Relaxed structures from a DFT study of interstitial Mo in As2Se3 (P21/c)

They can include metastable forms and reference structures, such as a clean host or a free molecule. Learned potentials proposed many of the starting structures, and made any amorphous part.

A periodic cell (As24MoSe36, charge +4, net moment 2 μB), relaxed in r2SCAN+rVV10:
61
Lattice="0 9.9959 0 0.1042 0 12.0943 12.9675 0 0.0064" pbc="T T T"
As 8.132 6.767 0.126
As 12.506 6.758 0.113
As 3.749 6.801 0.184
Se 8.827 8.798 1.192
Se 0.237 8.812 1.315
Se 4.015 8.98 1.27
Se 10.614 1.921 1.446
Se 6.222 1.961 1.413
Se 2.039 2.122 1.44
Se 11.022 5.918 1.835
Se 6.487 5.996 1.804
Se 2.351 5.78 1.877
As 10.344 7.999 2.87
As 1.774 7.82 3.017
As 9.209 2.934 3.15
As 4.872 3.008 3.188
As 6.625 7.867 3.245
As 0.309 2.928 3.258
Se 12.899 0.747 4.208
Se 4.269 0.903 4.192
Se 8.631 0.856 4.223
Se 8.811 6.895 4.497
Se 4.85 7.05 4.635
Se 0.294 6.913 4.67
Se 10.88 3.71 4.77
Se 1.928 3.793 4.819
Se 6.47 3.791 4.828
As 2.695 1.752 5.832
As 11.387 1.642 5.903
As 7.106 1.762 5.906
As 1.7 8.249 6.195
As 10.256 8.231 6.226
As 6.063 8.381 6.311
Se 10.85 6.139 7.225
Se 2.503 6.217 7.192
Se 6.54 6.253 7.343
Se 4.1 3.047 7.396
Se 8.528 2.965 7.515
Se 12.776 2.965 7.465
Se 0.085 9.031 7.84
Se 4.453 9.228 7.901
Se 8.819 9.074 7.956
As 12.497 6.901 8.846
As 4.074 7.039 8.814
As 2.57 2.182 9.034
As 8.202 6.963 8.975
As 7.155 1.914 9.221
As 11.429 1.929 9.177
Se 6.434 3.996 10.239
Se 2.111 4.236 10.196
Se 11.002 3.996 10.288
Se 2.322 7.865 10.582
Se 11.187 7.953 10.635
Se 4.166 1.202 10.695
Se 6.838 8.032 10.687
Se 8.723 1.156 10.89
Se 0.158 1.197 10.96
As 0.641 3.357 11.92
As 4.937 3.205 11.953
As 9.359 3.188 11.953
Mo 2.323 9.98 12.082

A periodic cell (As24MoSe36, charge +2, net moment 2 μB), relaxed in r2SCAN+rVV10 with forces of up to 0.12 eV/Å left:
61
Lattice="0 9.9959 0 0.1042 0 12.0943 12.9675 0 0.0064" pbc="T T T"
Mo 2.167 9.99 0.002
As 12.435 6.716 0.14
As 3.782 6.62 0.17
As 8.016 6.771 0.151
Se 4.354 8.831 0.998
Se 8.673 8.808 1.201
Se 0.238 8.804 1.303
Se 6.26 2.035 1.44
Se 10.602 1.987 1.495
Se 2.091 2.13 1.453
Se 6.35 6.03 1.821
Se 2.337 5.806 1.928
Se 10.947 5.991 1.883
As 5.888 8.116 2.919
As 10.241 8.085 2.885
As 1.8 7.913 2.985
As 0.429 2.935 3.224
As 9.212 3.04 3.205
As 4.885 3.05 3.195
Se 12.919 0.788 4.188
Se 4.291 0.927 4.18
Se 8.611 0.924 4.198
Se 0.311 6.989 4.639
Se 8.859 7.021 4.58
Se 4.575 7.056 4.631
Se 1.998 3.777 4.852
Se 6.457 3.833 4.855
Se 10.832 3.764 4.862
As 2.729 1.735 5.863
As 11.404 1.671 5.892
As 7.108 1.788 5.909
As 1.703 8.249 6.237
As 10.291 8.206 6.197
As 5.993 8.319 6.219
Se 6.573 6.228 7.247
Se 2.428 6.207 7.253
Se 10.939 6.163 7.256
Se 12.823 2.934 7.479
Se 4.118 2.996 7.463
Se 8.536 2.973 7.529
Se 0.143 9.061 7.92
Se 8.789 9.065 7.911
Se 4.475 9.193 7.925
As 12.513 6.942 8.915
As 3.999 7.046 8.881
As 8.187 6.952 8.909
As 2.63 2.068 9.116
As 7.155 1.908 9.223
As 11.509 1.877 9.192
Se 6.444 4 10.226
Se 2.098 4.175 10.176
Se 11.046 3.961 10.292
Se 6.792 8.005 10.615
Se 2.342 7.849 10.653
Se 11.139 7.959 10.671
Se 4.195 1.181 10.799
Se 8.721 1.188 10.91
Se 13.045 1.156 11.111
As 0.657 3.362 11.939
As 9.378 3.225 11.961
As 4.958 3.274 11.971

A periodic cell (As24MoSe36), relaxed in r2SCAN+rVV10 with forces of up to 0.15 eV/Å left:
61
Lattice="0 9.9959 0 0.1042 0 12.0943 12.9675 0 0.0064" pbc="T T T"
As 12.28 6.243 0.1
As 8.07 6.8 0.107
Se 8.742 8.828 1.201
Se 4.114 8.781 1.341
Se 0.526 9.024 1.25
Se 1.92 2.074 1.44
Se 6.273 2.037 1.453
Se 10.603 2.033 1.481
Se 2.369 5.5 1.632
Se 6.511 5.963 1.811
Se 10.878 5.896 2.021
Mo 0.546 6.761 2.288
As 5.966 8.038 2.881
As 10.261 8.152 2.92
As 2.07 8.643 2.963
As 0.503 3.026 3.171
As 4.885 3.05 3.192
As 9.172 3.053 3.188
Se 4.371 0.933 4.213
Se 8.558 0.94 4.186
Se 12.823 0.901 4.203
Se 4.642 7.024 4.618
Se 8.85 7.114 4.604
Se 12.908 6.801 4.698
Se 2.101 3.767 4.823
Se 10.691 3.838 4.893
Se 6.438 3.863 4.869
As 2.746 1.719 5.879
As 7.074 1.81 5.925
As 11.359 1.762 5.906
As 1.495 8.141 6.049
As 6.021 8.279 6.229
As 10.334 8.217 6.257
Se 2.265 6.146 7.147
Se 6.715 6.229 7.263
Se 10.782 6.163 7.403
Se 4.114 2.947 7.5
Se 12.806 2.914 7.505
Se 8.487 3.007 7.536
Se 13.029 9.036 7.907
Se 4.416 9.086 7.854
Se 8.813 9.159 7.924
As 3.809 6.951 8.809
As 8.266 7.046 8.943
As 12.504 6.946 8.962
As 11.422 1.815 9.193
As 2.733 1.91 9.23
As 7.086 1.976 9.245
Se 2.143 4.038 10.197
Se 10.872 3.966 10.18
Se 6.468 4.088 10.224
Se 2.425 7.899 10.587
Se 6.801 8.053 10.637
Se 11.289 7.965 10.827
Se 12.983 1.081 10.875
Se 4.316 1.159 10.911
Se 8.642 1.195 10.932
As 0.589 3.177 11.885
As 4.955 3.226 11.935
As 9.345 3.251 11.927
As 4.012 6.842 12.085

A periodic cell (As24MoSe36, net moment 2 μB), relaxed in r2SCAN+rVV10 with forces of up to 0.16 eV/Å left:
61
Lattice="0 9.9959 0 0.1042 0 12.0943 12.9675 0 0.0064" pbc="T T T"
As 3.755 6.741 0.027
As 12.269 6.239 0.08
As 8.026 6.792 0.13
Se 8.69 8.828 1.208
Se 0.535 9.072 1.235
Se 1.984 2.075 1.433
Se 6.286 2.065 1.445
Se 4.092 8.759 1.374
Se 10.612 2.04 1.463
Se 2.325 5.541 1.545
Se 6.5 5.928 1.835
Se 10.857 5.877 2.005
Mo 0.435 6.878 2.292
As 5.936 8.005 2.895
As 10.233 8.137 2.901
As 2.083 8.739 2.949
As 0.545 3.011 3.153
As 4.915 3.092 3.189
As 9.187 3.053 3.178
Se 8.575 0.938 4.174
Se 12.829 0.9 4.16
Se 4.427 0.967 4.196
Se 4.62 6.999 4.636
Se 8.857 7.101 4.611
Se 2.106 3.768 4.833
Se 12.926 6.804 4.771
Se 10.709 3.849 4.881
Se 6.482 3.881 4.867
As 2.79 1.717 5.855
As 7.086 1.811 5.907
As 11.377 1.774 5.881
As 1.514 8.12 6.109
As 6.027 8.261 6.217
As 10.32 8.214 6.272
Se 2.296 6.134 7.194
Se 6.691 6.222 7.29
Se 10.718 6.161 7.433
Se 4.15 2.923 7.49
Se 12.823 2.901 7.491
Se 8.507 2.994 7.526
Se 0.08 9.005 7.914
Se 4.43 9.078 7.851
Se 8.769 9.148 7.936
As 3.851 6.957 8.842
As 12.454 6.924 8.983
As 8.22 7.048 8.981
As 11.445 1.809 9.191
As 2.754 1.865 9.206
As 7.099 1.968 9.232
Se 2.194 4.005 10.162
Se 10.881 3.958 10.158
Se 6.471 4.078 10.21
Se 2.416 7.928 10.577
Se 6.728 8.048 10.682
Se 11.257 7.972 10.821
Se 13.013 1.108 10.87
Se 4.334 1.161 10.911
Se 8.646 1.199 10.927
As 0.665 3.215 11.886
As 4.952 3.239 11.927
As 9.357 3.255 11.91

A periodic cell (As24MoSe36, charge -2), relaxed in r2SCAN+rVV10 with forces of up to 0.10 eV/Å left:
61
Lattice="0 9.9959 0 0.1042 0 12.0943 12.9675 0 0.0064" pbc="T T T"
As 4.1 6.332 0.098
As 8.324 6.749 0.202
Mo 1.724 7.34 0.57
Se 4.514 8.536 1.033
Se 8.892 8.841 1.204
Se 0.178 9.224 1.271
Se 6.208 1.972 1.487
Se 1.902 2.115 1.498
Se 10.552 2.084 1.496
Se 2.684 5.49 1.805
Se 10.92 5.883 1.906
Se 6.9 5.903 1.994
As 6.1 8.015 2.821
As 10.431 7.993 2.887
As 1.602 8.377 2.907
As 4.817 3.012 3.207
As 0.484 3.11 3.209
As 9.128 3.129 3.185
Se 4.236 0.9 4.202
Se 8.566 0.978 4.188
Se 12.787 1.003 4.232
Se 0.26 6.998 4.467
Se 4.664 7.041 4.545
Se 8.853 7.119 4.62
Se 2.063 3.823 4.903
Se 6.359 3.824 4.895
Se 10.647 3.922 4.875
As 2.688 1.73 5.903
As 7.041 1.762 5.907
As 11.297 1.856 5.924
As 1.601 8.234 6.071
As 6.032 8.209 6.218
As 10.358 8.239 6.203
Se 2.346 6.274 7.224
Se 6.587 6.182 7.343
Se 11.015 6.206 7.262
Se 4.069 2.926 7.537
Se 8.412 2.969 7.545
Se 12.727 3.012 7.543
Se 12.983 9.198 7.695
Se 4.472 9.184 7.852
Se 8.847 9.062 7.95
As 8.282 6.936 8.931
As 12.66 7.116 8.889
As 3.713 7.217 9.037
As 2.651 1.86 9.236
As 11.328 1.919 9.218
As 7.03 1.909 9.257
Se 2.083 4.006 10.206
Se 6.404 4.015 10.242
Se 10.728 4.036 10.21
Se 2.068 8.424 10.342
Se 6.929 7.918 10.682
Se 11.292 7.859 10.717
Se 4.207 1.071 10.922
Se 12.845 1.127 10.9
Se 8.589 1.16 10.951
As 4.894 3.138 11.942
As 0.552 3.222 11.93
As 9.239 3.249 11.953
As 12.743 6.267 12.051

A periodic cell (As24MoSe36, charge -2, net moment 2 μB), relaxed in r2SCAN+rVV10 with forces of up to 0.16 eV/Å left:
61
Lattice="0 9.9959 0 0.1042 0 12.0943 12.9675 0 0.0064" pbc="T T T"
As 3.905 6.179 0.136
As 8.334 6.746 0.166
Mo 1.673 7.474 0.625
Se 4.47 8.404 0.967
Se 8.951 8.833 1.157
Se 12.89 9.233 1.342
Se 6.204 1.941 1.5
Se 1.979 2.022 1.505
Se 10.542 2.079 1.504
Se 11.066 5.918 1.832
Se 6.896 5.893 1.944
Se 2.565 5.544 1.978
As 6.048 7.986 2.787
As 10.556 8.072 2.812
As 1.527 8.57 2.911
As 4.809 3.009 3.205
As 0.583 3.093 3.194
As 9.107 3.093 3.201
Se 4.253 0.894 4.221
Se 8.551 0.961 4.204
Se 12.817 1.033 4.293
Se 4.625 7.022 4.524
Se 0.339 7.054 4.47
Se 8.935 7.076 4.525
Se 2.126 3.806 4.913
Se 6.355 3.826 4.891
Se 10.624 3.946 4.869
As 2.721 1.722 5.936
As 7.023 1.766 5.918
As 11.312 1.905 5.939
As 10.356 8.218 6.136
As 1.661 8.256 6.104
As 6.017 8.2 6.189
Se 11.041 6.202 7.215
Se 6.59 6.184 7.318
Se 2.365 6.271 7.255
Se 4.088 2.93 7.574
Se 8.394 2.974 7.555
Se 12.751 3.035 7.564
Se 13.003 9.192 7.701
Se 4.505 9.184 7.849
Se 8.851 9.061 7.89
As 12.635 7.097 8.846
As 8.3 6.934 8.883
As 3.688 7.247 9.077
As 11.354 1.911 9.22
As 2.678 1.845 9.266
As 7.002 1.915 9.259
Se 2.113 3.995 10.244
Se 10.717 4.013 10.213
Se 6.382 4.012 10.267
Se 2.07 8.494 10.369
Se 6.934 7.878 10.659
Se 11.263 7.908 10.661
Se 4.228 1.033 10.944
Se 8.57 1.144 10.938
Se 12.86 1.139 10.923
As 9.225 3.222 11.948
As 4.877 3.113 11.97
As 0.629 3.198 11.991
As 12.649 6.299 12.006

A periodic cell (As24MoSe36, charge -4), relaxed in r2SCAN+rVV10:
61
Lattice="0 9.9959 0 0.1042 0 12.0943 12.9675 0 0.0064" pbc="T T T"
As 3.849 6.562 0.016
As 8.078 6.689 0.073
As 12.315 6.719 0.082
As 4.434 3.225 0.159
As 0.927 3.675 0.151
Se 4.619 8.639 1.051
Se 8.656 8.791 1.106
Se 12.842 8.851 1.1
Se 6.391 2.039 1.173
Se 10.584 2.082 1.528
Se 2.287 0.884 1.707
Se 2.333 5.763 1.718
Se 6.615 5.766 1.807
Se 10.821 5.898 1.843
Mo 2.622 3.163 2.077
As 6.024 7.888 2.814
As 10.239 8.048 2.798
As 1.535 8.561 2.77
As 4.913 2.529 2.988
As 9.021 2.953 3.198
As 0.411 3.427 3.473
Se 8.46 0.833 4.204
Se 12.841 1.185 4.344
Se 2.526 3.83 4.541
Se 4.511 6.93 4.488
Se 8.858 7.043 4.547
Se 0.197 7.405 4.526
Se 4.27 0.441 4.727
Se 6.19 3.726 4.664
Se 10.405 3.874 4.939
As 6.912 1.739 5.904
As 2.822 1.691 6.011
As 11.323 1.913 6.052
As 5.882 8.197 6.126
As 1.672 8.368 6.207
As 10.169 8.355 6.186
Se 6.457 6.069 7.126
Se 2.156 6.196 7.158
Se 10.977 6.286 7.16
Se 8.404 3.034 7.359
Se 4.209 3.034 7.521
Se 12.81 3.17 7.548
Se 8.585 9.007 7.826
Se 4.383 8.985 7.885
Se 0.132 9.21 7.937
As 8.052 6.633 8.837
As 3.805 6.817 8.837
As 12.479 7.065 8.876
As 2.733 2.103 9.266
As 7.058 2.294 9.253
As 11.643 2.143 9.475
Se 2.312 4.303 10.214
Se 6.794 4.446 10.188
Se 10.844 4.236 10.339
Se 6.757 7.837 10.537
Se 2.508 7.864 10.615
Se 11.008 8.01 10.578
Se 8.764 1.272 10.744
Se 4.281 1.238 10.831
Se 0.291 1.536 11.139
As 9.249 3.26 11.951

A periodic cell (As24MoSe36, charge -4, net moment 2 μB), relaxed in r2SCAN+rVV10 with forces of up to 0.25 eV/Å left:
61
Lattice="0 9.9959 0 0.1042 0 12.0943 12.9675 0 0.0064" pbc="T T T"
As 4.47 3.278 0.132
As 0.908 3.655 0.115
As 8.036 6.719 0.081
As 12.339 6.692 0.119
Se 4.463 8.709 1.124
Se 8.658 8.805 1.135
Se 6.339 2.026 1.242
Se 0.013 8.773 1.169
Se 10.598 2.074 1.516
Se 2.25 5.779 1.628
Se 2.188 0.951 1.695
Se 6.551 5.809 1.797
Se 10.811 5.884 1.855
Mo 2.6 3.214 2.062
As 5.958 7.921 2.815
As 10.246 8.035 2.803
As 1.608 8.286 2.893
As 4.857 2.553 3.024
As 9.056 2.967 3.199
As 0.373 3.421 3.394
Se 8.478 0.85 4.203
Se 12.888 1.128 4.299
Se 2.415 3.884 4.527
Se 4.507 6.928 4.507
Se 8.858 7.032 4.547
Se 4.36 0.514 4.639
Se 0.201 7.182 4.57
Se 6.211 3.736 4.68
Se 10.46 3.833 4.951
As 6.957 1.771 5.921
As 2.83 1.655 5.964
As 11.359 1.833 6.016
As 5.914 8.214 6.113
As 1.644 8.318 6.181
As 10.183 8.33 6.183
Se 6.472 6.11 7.145
Se 2.196 6.189 7.195
Se 10.927 6.264 7.212
Se 8.447 3.066 7.373
Se 4.206 3.023 7.469
Se 12.817 3.109 7.536
Se 4.378 9.01 7.83
Se 8.592 9.052 7.794
Se 0.131 9.163 7.917
As 8.051 6.701 8.865
As 3.822 6.858 8.856
As 12.465 7.041 8.902
As 2.762 2.089 9.238
As 7.056 2.343 9.253
As 11.659 2.095 9.476
Se 2.325 4.28 10.192
Se 6.801 4.507 10.169
Se 10.863 4.211 10.31
Se 2.473 7.921 10.582
Se 6.756 7.923 10.553
Se 11.049 8.024 10.621
Se 4.313 1.28 10.845
Se 8.723 1.303 10.77
Se 0.299 1.476 11.147
As 9.294 3.287 11.947
As 3.919 6.646 12.085

A periodic cell (As24MoSe36, charge +6), relaxed in r2SCAN+rVV10 with forces of up to 0.15 eV/Å left:
61
Lattice="0 9.9959 0 0.1042 0 12.0943 12.9675 0 0.0064" pbc="T T T"
As 8.211 6.745 0.114
As 12.551 6.857 0.116
As 3.643 7.216 0.198
Mo 2.322 9.973 0.155
Se 8.864 8.792 1.193
Se 1.986 2.068 1.306
Se 6.196 1.878 1.412
Se 0.234 8.888 1.378
Se 10.576 1.931 1.453
Se 4.037 9.328 1.599
Se 6.541 5.959 1.744
Se 2.371 5.902 1.786
Se 11.096 5.931 1.824
As 10.373 7.987 2.874
As 1.748 7.822 3.087
As 4.828 2.949 3.181
As 9.198 2.947 3.155
As 6.706 7.8 3.195
As 0.136 2.979 3.343
Se 12.841 0.752 4.244
Se 4.249 0.851 4.216
Se 8.659 0.886 4.245
Se 8.867 6.844 4.51
Se 4.877 7.042 4.554
Se 11.005 3.72 4.731
Se 0.306 6.874 4.719
Se 1.908 3.786 4.775
Se 6.383 3.769 4.827
As 2.559 1.719 5.803
As 7.104 1.764 5.915
As 11.366 1.631 5.973
As 1.773 8.191 6.222
As 10.276 8.197 6.215
As 6.089 8.382 6.211
Se 2.578 6.143 7.2
Se 10.914 6.124 7.233
Se 4.017 2.925 7.392
Se 6.431 6.242 7.372
Se 12.802 2.924 7.503
Se 8.497 3.02 7.502
Se 4.501 9.201 7.823
Se 0.196 9.022 7.88
Se 8.801 9.042 7.918
As 4.283 6.957 8.688
As 12.527 6.904 8.864
As 2.47 2.093 9.032
As 8.215 6.959 8.977
As 7.161 1.901 9.204
As 11.409 1.865 9.197
Se 6.408 3.971 10.239
Se 2.095 4.18 10.156
Se 11.07 3.971 10.316
Se 11.189 7.972 10.618
Se 2.235 8.145 10.574
Se 4.157 1.1 10.679
Se 6.897 8.019 10.692
Se 8.741 1.157 10.872
Se 13.015 1.165 10.996
As 0.484 3.404 11.791
As 4.907 3.096 11.908
As 9.34 3.191 11.947

A periodic cell (As24MoSe36, charge -3, net moment 1 μB), relaxed in r2SCAN+rVV10:
61
Lattice="0 9.9959 0 0.1042 0 12.0943 12.9675 0 0.0064" pbc="T T T"
As 8.422 6.727 0.199
Mo 1.557 7.507 0.574
Se 4.343 8.328 0.902
Se 9.016 8.795 1.232
Se 12.828 9.218 1.407
Se 2.018 1.913 1.54
Se 6.27 1.938 1.531
Se 10.571 2.124 1.484
Se 2.386 5.475 1.813
Se 6.871 5.815 1.848
Se 11.088 5.886 1.868
As 6.016 7.918 2.615
As 10.805 8.026 2.734
As 1.567 8.51 2.874
As 0.637 3.042 3.216
As 4.866 2.998 3.215
As 9.133 3.106 3.2
Se 4.314 0.88 4.219
Se 8.62 0.97 4.219
Se 12.847 1.024 4.355
Se 4.752 6.942 4.453
Se 0.396 7.025 4.484
Se 8.437 7.104 4.736
Se 10.705 3.988 4.811
Se 2.173 3.822 4.933
Se 6.396 3.832 4.914
As 2.786 1.725 5.933
As 7.064 1.767 5.93
As 11.342 1.979 5.98
As 6.435 7.935 5.953
As 10.131 8.228 6.09
As 1.659 8.293 6.114
Se 10.918 6.234 7.175
Se 2.369 6.377 7.345
Se 8.43 2.991 7.55
Se 4.176 2.885 7.564
Se 12.784 3.111 7.604
Se 6.2 6.239 7.61
Se 12.893 9.233 7.616
Se 8.72 9.046 7.941
Se 4.291 9.464 7.917
As 12.527 7.149 8.787
As 8.184 6.898 8.914
As 2.967 1.472 9.19
As 3.603 7.553 9.151
As 7.03 1.914 9.254
As 11.373 1.995 9.266
Se 10.588 4.084 10.189
Se 2.369 3.869 10.257
Se 6.44 4.02 10.285
Se 1.835 8.633 10.421
Se 11.183 7.896 10.636
Se 6.956 7.843 10.757
Se 4.544 0.977 10.951
Se 8.588 1.124 10.951
Se 12.845 1.293 10.981
As 12.662 6.271 11.913
As 4.89 3.107 11.973
As 9.182 3.223 11.952
As 0.862 3.317 12.006
As 3.825 6.142 12.065

A periodic cell (As24MoSe36, charge -1, net moment 1 μB), relaxed in r2SCAN+rVV10:
61
Lattice="0 9.9959 0 0.1042 0 12.0943 12.9675 0 0.0064" pbc="T T T"
As 4.014 6.307 0.165
As 8.312 6.747 0.174
Mo 1.658 7.382 0.598
Se 4.509 8.501 1.066
Se 8.929 8.835 1.169
Se 0.205 9.257 1.324
Se 6.201 1.965 1.49
Se 1.888 2.102 1.487
Se 10.542 2.069 1.496
Se 2.548 5.467 1.831
Se 11.044 5.926 1.842
Se 6.919 5.901 1.986
As 6.11 8.006 2.848
As 10.49 8.072 2.852
As 1.714 8.46 2.936
As 4.817 3.017 3.208
As 0.482 3.087 3.223
As 9.104 3.082 3.193
Se 4.249 0.902 4.207
Se 8.544 0.948 4.185
Se 12.789 0.994 4.257
Se 0.36 7.058 4.462
Se 8.986 7.088 4.526
Se 4.668 7.014 4.553
Se 2.063 3.811 4.909
Se 6.364 3.829 4.888
Se 10.627 3.914 4.87
As 2.706 1.731 5.912
As 7.029 1.765 5.907
As 11.281 1.857 5.927
As 1.669 8.246 6.123
As 6.018 8.207 6.225
As 10.394 8.245 6.19
Se 11.046 6.196 7.218
Se 6.608 6.175 7.32
Se 2.341 6.25 7.265
Se 4.073 2.935 7.55
Se 8.407 2.968 7.544
Se 12.723 2.993 7.545
Se 13.02 9.186 7.724
Se 8.849 9.059 7.908
Se 4.486 9.158 7.876
As 8.289 6.929 8.904
As 12.62 7.096 8.861
As 3.682 7.206 9.075
As 2.661 1.867 9.247
As 7.013 1.906 9.245
As 11.313 1.891 9.207
Se 2.069 4.007 10.211
Se 6.403 4.008 10.245
Se 10.718 4.005 10.199
Se 2.065 8.45 10.405
Se 6.918 7.888 10.667
Se 11.234 7.964 10.654
Se 4.208 1.078 10.941
Se 8.574 1.143 10.935
Se 12.845 1.133 10.907
As 0.539 3.22 11.931
As 9.226 3.221 11.944
As 4.894 3.144 11.951
As 12.557 6.336 11.99

A periodic cell (As24MoSe36, charge -1, net moment 3 μB), relaxed in r2SCAN+rVV10 with forces of up to 0.14 eV/Å left:
61
Lattice="0 9.9959 0 0.1042 0 12.0943 12.9675 0 0.0064" pbc="T T T"
As 3.96 6.098 0.044
As 12.519 6.525 0.032
As 8.29 6.728 0.163
Mo 1.866 7.503 0.644
Se 4.452 8.352 0.886
Se 8.902 8.818 1.157
Se 12.966 9.2 1.306
Se 6.229 1.865 1.503
Se 1.891 2.009 1.511
Se 10.533 2.088 1.514
Se 2.682 5.5 1.942
Se 11.082 5.94 1.879
Se 6.877 5.873 1.95
As 5.985 7.954 2.791
As 10.446 8.073 2.862
As 1.55 8.548 2.942
As 4.818 2.948 3.19
As 0.534 3.095 3.223
As 9.072 3.074 3.207
Se 4.25 0.854 4.235
Se 8.549 0.938 4.21
Se 12.767 1.037 4.288
Se 4.585 6.994 4.518
Se 0.334 7.061 4.471
Se 8.946 7.066 4.538
Se 2.12 3.8 4.902
Se 6.33 3.808 4.879
Se 10.578 3.953 4.881
As 2.718 1.722 5.932
As 7.019 1.76 5.919
As 11.276 1.919 5.957
As 1.649 8.271 6.114
As 5.993 8.208 6.166
As 10.39 8.223 6.165
Se 11.071 6.199 7.227
Se 2.344 6.271 7.243
Se 6.598 6.184 7.278
Se 8.385 2.98 7.547
Se 4.093 2.93 7.561
Se 12.743 3.062 7.554
Se 12.993 9.194 7.722
Se 4.508 9.182 7.833
Se 8.861 9.055 7.891
As 8.295 6.918 8.856
As 12.671 7.095 8.863
As 3.699 7.234 9.037
As 11.335 2.005 9.239
As 2.679 1.87 9.261
As 7.024 1.889 9.253
Se 2.173 4.024 10.256
Se 6.394 3.974 10.269
Se 10.702 4.097 10.252
Se 2.091 8.479 10.346
Se 6.925 7.857 10.631
Se 11.259 7.954 10.658
Se 4.223 1.009 10.921
Se 8.613 1.146 10.926
Se 12.868 1.237 10.932
As 4.917 3.053 11.976
As 9.208 3.225 11.964
As 0.645 3.274 11.989

A periodic cell (As24MoSe36, charge +1, net moment 1 μB), relaxed in r2SCAN+rVV10:
61
Lattice="0 9.9959 0 0.1042 0 12.0943 12.9675 0 0.0064" pbc="T T T"
As 12.234 6.256 0.084
As 8.028 6.778 0.141
Se 8.707 8.825 1.195
Se 0.52 9.015 1.223
Se 6.286 2.038 1.45
Se 1.94 2.095 1.421
Se 4.147 8.79 1.356
Se 10.601 2.035 1.469
Se 2.44 5.55 1.675
Se 6.496 5.941 1.855
Se 10.904 5.921 2.052
Mo 0.548 6.784 2.246
As 5.974 8.025 2.926
As 10.216 8.176 2.928
As 2.079 8.724 2.913
As 0.512 3.02 3.16
As 4.896 3.039 3.191
As 9.169 3.049 3.178
Se 4.391 0.922 4.218
Se 8.562 0.932 4.171
Se 12.814 0.905 4.155
Se 4.627 7.017 4.642
Se 8.835 7.108 4.613
Se 12.949 6.833 4.678
Se 2.096 3.756 4.828
Se 10.693 3.841 4.881
Se 6.442 3.851 4.871
As 2.759 1.715 5.876
As 7.088 1.8 5.92
As 11.356 1.768 5.888
As 1.542 8.15 6.086
As 6.022 8.273 6.245
As 10.299 8.23 6.271
Se 2.27 6.134 7.155
Se 6.689 6.205 7.273
Se 10.757 6.167 7.401
Se 4.128 2.94 7.494
Se 12.807 2.907 7.489
Se 8.501 3 7.529
Se 0.094 9.014 7.888
Se 4.423 9.069 7.886
Se 8.777 9.137 7.951
As 3.837 6.923 8.81
As 12.49 6.922 8.947
As 8.222 7.017 8.96
As 11.413 1.832 9.184
As 2.74 1.914 9.226
As 7.091 1.973 9.235
Se 2.151 4.044 10.187
Se 10.856 3.973 10.167
Se 6.484 4.087 10.219
Se 2.445 7.896 10.593
Se 6.745 8.026 10.669
Se 11.283 7.976 10.807
Se 12.978 1.101 10.87
Se 4.324 1.179 10.913
Se 8.64 1.192 10.924
As 0.596 3.192 11.871
As 4.975 3.238 11.936
As 9.335 3.244 11.923
As 3.995 6.815 12.094

A periodic cell (As24MoSe36, charge +3, net moment 3 μB), relaxed in r2SCAN+rVV10 with forces of up to 0.11 eV/Å left:
61
Lattice="0 9.9959 0 0.1042 0 12.0943 12.9675 0 0.0064" pbc="T T T"
As 12.499 6.727 0.146
As 8.113 6.798 0.12
As 3.807 6.77 0.206
Se 8.79 8.836 1.177
Se 4.187 8.913 1.174
Se 0.243 8.783 1.318
Se 6.259 2.036 1.436
Se 2.05 2.111 1.426
Se 10.58 1.978 1.458
Se 6.487 6 1.808
Se 2.349 5.778 1.888
Se 10.975 5.941 1.855
As 10.306 8.042 2.864
As 1.835 7.852 2.989
As 0.358 2.918 3.241
As 4.869 3.049 3.188
As 9.202 3.007 3.174
As 6.516 7.921 3.19
Se 12.892 0.752 4.198
Se 4.292 0.923 4.168
Se 8.612 0.916 4.212
Se 8.77 6.976 4.488
Se 0.295 6.915 4.614
Se 4.827 7.063 4.653
Se 10.899 3.732 4.786
Se 1.956 3.758 4.829
Se 6.439 3.825 4.859
As 2.723 1.716 5.837
As 11.396 1.662 5.905
As 7.092 1.789 5.914
As 1.66 8.217 6.174
As 10.283 8.23 6.235
As 6.06 8.379 6.326
Se 10.827 6.123 7.228
Se 2.47 6.197 7.188
Se 6.602 6.261 7.321
Se 4.106 3.003 7.422
Se 12.815 2.923 7.48
Se 8.522 2.991 7.519
Se 13.019 8.99 7.847
Se 4.438 9.202 7.918
Se 8.848 9.084 7.968
As 4.018 7.02 8.831
As 12.478 6.859 8.854
As 8.222 6.97 8.983
As 2.634 2.071 9.08
As 7.147 1.935 9.214
As 11.459 1.897 9.193
Se 6.419 4.027 10.212
Se 2.109 4.159 10.164
Se 10.993 3.993 10.264
Se 2.331 7.8 10.587
Se 4.247 1.166 10.734
Se 11.194 7.928 10.65
Se 6.821 8.042 10.662
Se 8.703 1.19 10.898
Se 12.997 1.158 11.058
As 4.951 3.214 11.946
As 9.345 3.235 11.938
As 0.648 3.333 11.907
Mo 2.306 9.971 12.029
